Relaxed structures: In

The crystal structure of In was changed from bcc to fcc or I4/mmm. The composition was held, and the atoms and the lattice relaxed within each structure's symmetry.

In (Fm-3m), relaxed in PBE (GPAW):
{"group": "Fm-3m", "cell": {"a": 4.766}, "sites": [["In", "4a", 0, 0, 0]]}
